Relaxed structures: CaAl2SiO6

In CaAl2SiO6, one Al atom in 8 (4-fold site) was replaced by Zn, Ge or Cd. All runs used one cell of 40 atoms, in which the atoms and the lattice relaxed.

CaAl2SiO6 (Cc), relaxed in r2SCAN0:
{"group": "Cc", "cell": {"a": 9.575, "b": 8.588, "c": 5.239, "beta": 105.92}, "sites": [["Al", "4a", 0.2009, 0.098, 0.5314], ["Al", "4a", 0.49, 0.089, 0.9798], ["Ca", "4a", 0.4978, 0.3131, 0.5004], ["O", "4a", 0.1008, 0.4105, 0.8665], ["O", "4a", 0.1245, 0.0253, 0.7676], ["O", "4a", 0.1265, 0.2776, 0.4218], ["O", "4a", 0.3352, 0.4895, 0.7292], ["O", "4a", 0.3576, 0.2425, 0.0363], ["O", "4a", 0.3915, 0.0732, 0.6174], ["Si", "4a", 0.2757, 0.4039, 0.9583]]}

Zn substituting for Al (4-fold site) in CaAl2SiO6 (Cc), 1 in 8, spin-polarized, relaxed in HSE06:
40
Lattice="3.4488 -4.3114 5.0822 3.3952 4.3051 5.1123 -6.3815 4.3652 5.0974" pbc="T T T"
Si 1.387 0.852 2.746
O -2.097 2.387 2.977
O 0.531 0.09 3.926
O -0.236 3.655 4.496
Al 1.488 3.451 4.941
Ca 3.38 -2.68 5.057
Ca -1.522 1.575 5.115
Al 3.47 0.777 5.213
Si 0.663 -0.801 5.318
Si -4.237 3.54 5.33
O 2.092 1.925 5.507
O 2.204 -0.778 5.806
O -2.671 3.626 5.78
O 1.809 4.542 6.262
O -0.229 -0.052 6.482
O -5.162 4.313 6.451
O 3.915 0.611 7.043
O -0.955 4.926 7.067
O 4.104 -2.097 7.429
O -0.784 2.243 7.478
Al 0.767 5.132 7.515
Ca 2.711 2.711 7.65
Al 2.752 -0.794 7.729
Al -2.185 3.584 7.742
Si -0.048 0.876 7.857
O -3.614 2.46 7.983
O -3.434 5.226 8.249
O 1.507 0.797 8.336
O 1.238 4.071 8.814
O -0.949 0.152 9.038
O -1.925 3.752 9.555
O 3.367 2.112 10.032
Zn -0.12 3.519 9.98
O -1.515 6.454 10.042
Al 2.158 0.7 10.299
O 0.735 1.889 10.636
O 0.438 4.576 11.466
Al -0.738 5.189 12.562
Ca 1.248 2.81 12.784
O -0.38 4.155 13.93

Zn substituting for Al (4-fold site) in CaAl2SiO6 (Cc), 1 in 8, spin-polarized, relaxed in PBEsol:
40
Lattice="3.4422 -4.3125 5.0904 3.3941 4.2852 5.0991 -6.3519 4.3392 5.0709" pbc="T T T"
Si 1.391 0.855 2.75
O -2.088 2.38 2.977
O 0.496 0.113 3.929
O -0.245 3.647 4.487
Al 1.478 3.436 4.932
Ca 3.416 -2.707 5.074
Ca -1.492 1.561 5.093
Al 3.464 0.774 5.195
Si 0.678 -0.82 5.301
Si -4.216 3.512 5.297
O 2.06 1.902 5.523
O 2.233 -0.79 5.786
O -2.647 3.557 5.76
O 1.843 4.535 6.249
O -5.149 4.255 6.447
O -0.238 -0.099 6.478
O 3.904 0.621 7.041
O -0.958 4.922 7.042
O 4.116 -2.085 7.415
O -0.763 2.236 7.422
Al 0.757 5.115 7.477
Ca 2.723 2.695 7.626
Al 2.756 -0.785 7.73
Al -2.148 3.564 7.707
Si -0.043 0.86 7.839
O -3.571 2.434 8.01
O 1.519 0.781 8.317
O -3.399 5.169 8.269
O 1.225 4.034 8.781
O -0.962 0.147 9.023
O -1.837 3.724 9.535
O 3.405 2.066 9.974
Zn -0.063 3.384 9.99
O -1.51 6.409 9.977
Al 2.107 0.726 10.276
O 0.709 1.853 10.667
O 0.451 4.564 11.418
Al -0.724 5.15 12.547
Ca 1.259 2.752 12.726
O -0.344 4.089 13.896

Zn substituting for Al (4-fold site) in CaAl2SiO6 (Cc), 1 in 8, spin-polarized, relaxed in r2SCAN:
40
Lattice="3.4378 -4.3139 5.0916 3.3895 4.2932 5.1061 -6.3395 4.3476 5.0751" pbc="T T T"
Si 1.385 0.852 2.747
O -2.081 2.378 2.971
O 0.509 0.111 3.93
O -0.235 3.658 4.488
Al 1.481 3.445 4.944
Ca 3.405 -2.697 5.074
Ca -1.489 1.57 5.103
Al 3.464 0.777 5.203
Si 0.674 -0.811 5.304
Si -4.21 3.525 5.3
O 2.07 1.914 5.517
O 2.218 -0.781 5.792
O -2.649 3.581 5.764
O 1.827 4.537 6.261
O -5.131 4.271 6.447
O -0.226 -0.084 6.48
O 3.907 0.614 7.042
O -0.947 4.923 7.046
O 4.106 -2.093 7.423
O -0.761 2.235 7.444
Al 0.761 5.12 7.496
Ca 2.729 2.697 7.636
Al 2.754 -0.788 7.733
Al -2.149 3.572 7.717
Si -0.041 0.862 7.843
O -3.568 2.437 8
O 1.513 0.782 8.322
O -3.401 5.181 8.261
O 1.223 4.044 8.796
O -0.946 0.149 9.028
O -1.842 3.743 9.536
O 3.393 2.087 9.997
Zn -0.068 3.407 9.997
O -1.501 6.432 9.998
Al 2.122 0.724 10.284
O 0.718 1.864 10.657
O 0.446 4.565 11.435
Al -0.715 5.16 12.561
Ca 1.268 2.763 12.745
O -0.35 4.109 13.912

Zn substituting for Al (4-fold site) in CaAl2SiO6 (Cc), 1 in 8, spin-polarized, relaxed in r2SCAN0:
40
Lattice="3.4277 -4.2852 5.0577 3.3761 4.2798 5.0873 -6.3289 4.3378 5.0629" pbc="T T T"
Si 1.376 0.848 2.73
O -2.091 2.38 2.959
O 0.529 0.098 3.911
O -0.225 3.628 4.469
Al 1.485 3.429 4.92
Ca 3.374 -2.668 5.032
Ca -1.487 1.566 5.083
Al 3.446 0.765 5.187
Si 0.659 -0.799 5.289
Si -4.202 3.513 5.294
O 2.074 1.907 5.481
O -2.646 3.602 5.744
O 2.191 -0.773 5.775
O 1.804 4.52 6.229
O -5.12 4.278 6.414
O -0.223 -0.056 6.453
O 3.894 0.606 7.008
O -0.94 4.9 7.027
O 4.076 -2.082 7.386
O -0.773 2.236 7.435
Al 0.771 5.1 7.481
Ca 2.717 2.697 7.611
Al 2.735 -0.784 7.684
Al -2.166 3.567 7.696
Si -0.04 0.875 7.814
O -3.596 2.45 7.938
O -3.4 5.194 8.192
O 1.506 0.792 8.292
O 1.243 4.043 8.766
O -0.934 0.16 8.995
O -1.908 3.724 9.499
Zn -0.113 3.519 9.927
O 3.345 2.098 9.978
O -1.495 6.409 9.981
Al 2.154 0.686 10.242
O 0.734 1.874 10.571
O 0.453 4.556 11.406
Al -0.719 5.154 12.497
Ca 1.272 2.791 12.71
O -0.357 4.119 13.852

Ge substituting for Al (4-fold site) in CaAl2SiO6 (Cc), 1 in 8, spin-polarized, relaxed in HSE06:
40
Lattice="3.5001 -4.3705 5.1024 3.3945 4.2848 5.1 -6.3709 4.4032 5.0291" pbc="T T T"
Si 1.377 0.871 2.754
O -2.072 2.376 2.962
O 0.486 0.11 3.927
O -0.237 3.689 4.469
Al 1.482 3.461 4.937
Ca 3.456 -2.713 5.066
Ca -1.495 1.599 5.09
Al 3.462 0.785 5.199
Si 0.712 -0.829 5.288
Si -4.217 3.588 5.284
O 2.073 1.927 5.51
O -2.655 3.604 5.727
O 2.254 -0.777 5.78
O 1.846 4.504 6.291
O -5.141 4.344 6.415
O -0.215 -0.129 6.464
O 3.921 0.591 7.042
O -0.923 4.905 7.015
O 4.152 -2.135 7.444
O -0.762 2.189 7.357
Al 0.762 5.118 7.488
Ca 2.743 2.67 7.624
Al -2.14 3.584 7.647
Al 2.795 -0.822 7.735
Si -0.014 0.843 7.814
O -3.515 2.416 7.917
O -3.451 5.238 8.241
O 1.535 0.768 8.301
O 1.098 4.025 8.832
O -0.9 0.12 9.002
O -1.829 3.869 9.447
O 3.549 2.029 9.94
Ge -0.05 3.24 9.985
O -1.53 6.497 9.993
Al 2.209 0.721 10.285
O 0.993 1.945 10.717
O 0.309 4.457 11.282
Al -0.731 5.154 12.498
Ca 1.328 2.716 12.779
O -0.329 4.133 13.859

Ge substituting for Al (4-fold site) in CaAl2SiO6 (Cc), 1 in 8, spin-polarized, relaxed in PBEsol:
40
Lattice="3.4969 -4.3591 5.1013 3.4041 4.2784 5.0942 -6.3664 4.3821 5.0207" pbc="T T T"
Si 1.388 0.875 2.754
O -2.082 2.389 2.972
O 0.482 0.126 3.933
O -0.234 3.67 4.465
Al 1.49 3.449 4.925
Ca -1.474 1.587 5.077
Al 3.463 0.775 5.195
Si 0.707 -0.832 5.292
Si -4.211 3.557 5.275
O 2.067 1.912 5.524
O -2.638 3.576 5.716
O 2.261 -0.789 5.78
O 1.873 4.518 6.266
O -5.15 4.303 6.415
O -0.227 -0.133 6.474
O 3.92 0.602 7.04
O -0.919 4.903 7.02
O -0.773 2.202 7.323
O 4.163 -2.115 7.418
Al 0.778 5.122 7.471
Ca 2.772 2.677 7.611
Al -2.143 3.573 7.643
Al 2.794 -0.812 7.726
Si -0.016 0.864 7.819
O -3.531 2.409 7.921
O -3.423 5.208 8.239
O 1.546 0.782 8.308
O 1.171 4.019 8.807
O -0.918 0.134 9.006
O -1.831 3.81 9.463
O 3.526 2.023 9.926
Ge -0.016 3.224 9.938
O -1.516 6.455 9.96
Ca -2.907 1.66 10.078
Al 2.195 0.708 10.275
O 0.941 1.901 10.751
O 0.341 4.452 11.251
Al -0.717 5.133 12.472
Ca 1.342 2.718 12.765
O -0.301 4.096 13.831

Ge substituting for Al (4-fold site) in CaAl2SiO6 (Cc), 1 in 8, spin-polarized, relaxed in r2SCAN:
40
Lattice="3.4981 -4.366 5.1081 3.3944 4.2808 5.1049 -6.3524 4.3973 5.0234" pbc="T T T"
Si 1.375 0.873 2.752
O -2.076 2.381 2.968
O 0.483 0.119 3.932
O -0.229 3.679 4.471
Al 1.487 3.457 4.948
Ca -1.474 1.592 5.088
Al 3.461 0.781 5.205
Si 0.714 -0.832 5.286
Si -4.204 3.58 5.275
O 2.069 1.92 5.525
O -2.64 3.598 5.722
O 2.256 -0.777 5.782
O 1.856 4.51 6.296
O -5.129 4.328 6.413
O -0.214 -0.138 6.469
O 3.923 0.591 7.049
O -0.913 4.904 7.018
O 4.146 -2.13 7.44
O -0.755 2.193 7.35
Al 0.769 5.115 7.498
Ca 2.759 2.672 7.631
Al -2.131 3.585 7.645
Al 2.795 -0.817 7.739
Si -0.007 0.846 7.812
O -3.508 2.418 7.921
O -3.433 5.231 8.238
O 1.544 0.766 8.304
O 1.114 4.013 8.836
O -0.894 0.132 9.008
O -1.817 3.863 9.447
O 3.549 2.021 9.937
Ge -0.04 3.233 9.992
O -1.515 6.484 9.984
Ca -2.883 1.684 10.095
Al 2.214 0.712 10.288
O 0.998 1.936 10.729
O 0.328 4.459 11.285
Al -0.713 5.147 12.507
Ca 1.35 2.717 12.781
O -0.305 4.117 13.863

Ge substituting for Al (4-fold site) in CaAl2SiO6 (Cc), 1 in 8, spin-polarized, relaxed in r2SCAN0:
40
Lattice="3.4777 -4.3432 5.081 3.374 4.2592 5.0788 -6.3109 4.3758 4.995" pbc="T T T"
Si 1.365 0.868 2.739
O -2.063 2.367 2.945
O 0.481 0.116 3.91
O -0.227 3.662 4.447
Al 1.479 3.439 4.922
Ca -1.463 1.587 5.062
Al 3.442 0.776 5.177
Si -4.176 3.565 5.246
Si 0.713 -0.828 5.257
O 2.054 1.907 5.488
O 2.245 -0.77 5.749
O -2.623 3.585 5.69
O 1.844 4.48 6.267
O -0.209 -0.136 6.432
O -5.093 4.312 6.378
O 3.901 0.588 7.012
O -0.906 4.881 6.977
O -0.745 2.181 7.317
O 4.123 -2.118 7.408
Al 0.764 5.086 7.459
Ca 2.743 2.656 7.592
Al -2.115 3.572 7.604
Al 2.779 -0.809 7.698
Si -0.005 0.839 7.768
O -3.483 2.409 7.875
O -3.411 5.203 8.192
O 1.536 0.759 8.256
O 1.09 3.99 8.791
O -0.883 0.128 8.957
O -1.791 3.854 9.394
O 3.538 2.01 9.888
Ge -0.044 3.221 9.947
O -1.504 6.455 9.937
Ca -2.86 1.679 10.043
Al 2.204 0.71 10.232
O 1 1.936 10.656
O 0.322 4.433 11.227
Al -0.706 5.123 12.443
Ca 1.349 2.699 12.711
O -0.3 4.101 13.791

Cd substituting for Al (4-fold site) in CaAl2SiO6 (Cc), 1 in 8, spin-polarized, relaxed in HSE06:
40
Lattice="3.5138 -4.3487 5.137 3.4347 4.2997 5.1475 -6.4557 4.3882 5.1085" pbc="T T T"
Si 1.389 0.854 2.708
O -2.141 2.415 3.011
O 0.627 0.075 3.943
O -0.226 3.647 4.525
Al 1.514 3.444 4.964
Ca 3.357 -2.691 5.092
Ca -1.55 1.577 5.172
Al 3.523 0.786 5.344
Si 0.699 -0.79 5.355
Si -4.283 3.538 5.353
O 2.157 1.931 5.536
O -2.718 3.602 5.838
O 2.218 -0.784 5.907
O 1.807 4.56 6.266
O -5.257 4.327 6.429
O -0.203 -0.024 6.506
O 3.982 0.576 7.127
O -0.915 4.882 7.131
O 4.121 -2.147 7.481
O -0.761 2.225 7.644
Al 0.815 5.145 7.563
Ca 2.784 2.709 7.712
Al 2.778 -0.824 7.807
Al -2.335 3.669 7.767
Si -0.002 0.841 7.922
O -3.701 2.465 8.014
O -3.489 5.279 8.106
O 1.561 0.782 8.39
O 1.412 4.125 8.84
O -0.888 0.074 9.093
O -2.127 3.813 9.574
Cd -0.168 3.354 9.931
O 3.453 2.105 10.115
O -1.535 6.443 10.121
Al 2.298 0.661 10.421
O 0.886 1.766 10.806
O 0.477 4.574 11.565
Al -0.73 5.172 12.634
Ca 1.29 2.813 12.887
O -0.375 4.14 14.01

Cd substituting for Al (4-fold site) in CaAl2SiO6 (Cc), 1 in 8, spin-polarized, relaxed in PBEsol:
40
Lattice="3.5045 -4.3546 5.1185 3.4277 4.2848 5.11 -6.4416 4.3709 5.0724" pbc="T T T"
Si 1.4 0.87 2.738
O -2.127 2.418 2.974
O 0.548 0.106 3.937
O -0.246 3.651 4.483
Al 1.488 3.442 4.927
Ca 3.394 -2.732 5.081
Ca -1.502 1.56 5.096
Al 3.468 0.786 5.216
Si 0.696 -0.819 5.317
Si -4.265 3.518 5.322
O 2.085 1.922 5.545
O 2.241 -0.792 5.827
O -2.69 3.524 5.788
O 1.844 4.564 6.223
O -5.216 4.299 6.435
O -0.224 -0.081 6.486
O 3.952 0.589 7.054
O -0.927 4.864 7.075
O 4.143 -2.13 7.43
O -0.781 2.215 7.541
Al 0.794 5.132 7.491
Ca 2.777 2.701 7.645
Al 2.79 -0.811 7.747
Al -2.237 3.577 7.694
Si -0.018 0.831 7.875
O -3.667 2.444 8
O -3.481 5.248 8.249
O 1.55 0.784 8.353
O 1.364 4.09 8.776
O -0.919 0.097 9.063
O -2.036 3.76 9.515
Cd -0.137 3.232 9.944
O 3.474 2.054 10.008
O -1.562 6.428 10.014
Al 2.221 0.683 10.333
O 0.85 1.738 10.831
O 0.49 4.595 11.476
Al -0.755 5.147 12.553
Ca 1.291 2.758 12.805
O -0.372 4.087 13.909

Cd substituting for Al (4-fold site) in CaAl2SiO6 (Cc), 1 in 8, spin-polarized, relaxed in r2SCAN:
40
Lattice="3.503 -4.3569 5.1262 3.427 4.2908 5.1203 -6.4258 4.3762 5.0736" pbc="T T T"
Si 1.393 0.866 2.733
O -2.119 2.414 2.973
O 0.567 0.105 3.944
O -0.231 3.661 4.486
Al 1.495 3.448 4.942
Ca 3.386 -2.723 5.087
Ca -1.498 1.567 5.113
Al 3.477 0.787 5.237
Si 0.697 -0.809 5.324
Si -4.257 3.53 5.322
O 2.1 1.929 5.542
O 2.229 -0.785 5.843
O -2.693 3.544 5.8
O 1.831 4.565 6.236
O -5.201 4.306 6.434
O -0.209 -0.072 6.495
O 3.962 0.579 7.063
O -0.912 4.867 7.08
O 4.135 -2.141 7.444
Al 0.804 5.135 7.512
O -0.768 2.213 7.562
Ca 2.793 2.7 7.659
Al -2.245 3.591 7.707
Al 2.79 -0.816 7.757
Si -0.01 0.832 7.882
O -3.66 2.441 7.998
O -3.476 5.256 8.223
O 1.55 0.782 8.359
O 1.373 4.097 8.789
O -0.898 0.099 9.073
O -2.039 3.779 9.518
Cd -0.134 3.246 9.947
O 3.47 2.074 10.036
O -1.546 6.447 10.034
Al 2.251 0.68 10.351
O 0.865 1.735 10.825
O 0.493 4.588 11.497
Al -0.735 5.149 12.574
Ca 1.309 2.766 12.825
O -0.367 4.097 13.931

Cd substituting for Al (4-fold site) in CaAl2SiO6 (Cc), 1 in 8, spin-polarized, relaxed in r2SCAN0:
40
Lattice="3.4936 -4.3209 5.1134 3.4161 4.2755 5.1257 -6.3989 4.3623 5.0732" pbc="T T T"
Si 1.38 0.851 2.695
O -2.137 2.41 2.995
O 0.627 0.086 3.933
O -0.214 3.62 4.498
Al 1.511 3.424 4.946
Ca 3.356 -2.68 5.067
Ca -1.507 1.569 5.138
Si 0.697 -0.788 5.329
Al 3.495 0.775 5.318
Si -4.242 3.514 5.318
O 2.136 1.914 5.518
O -2.685 3.583 5.798
O 2.206 -0.78 5.88
O 1.804 4.541 6.233
O -5.21 4.291 6.397
O -0.195 -0.029 6.482
O 3.963 0.571 7.092
O -0.898 4.856 7.093
O 4.093 -2.132 7.437
Al 0.822 5.117 7.529
O -0.751 2.222 7.595
Ca 2.796 2.695 7.676
Al -2.302 3.642 7.719
Al 2.764 -0.814 7.764
Si 0.005 0.845 7.88
O -3.678 2.457 7.964
O -3.451 5.253 8.054
O 1.558 0.783 8.351
O 1.422 4.1 8.792
O -0.875 0.096 9.055
O -2.108 3.787 9.516
Cd -0.158 3.359 9.883
O 3.43 2.092 10.065
O -1.51 6.403 10.058
Al 2.29 0.645 10.366
O 0.887 1.755 10.747
O 0.502 4.558 11.508
Al -0.703 5.14 12.571
Ca 1.325 2.796 12.821
O -0.347 4.107 13.934
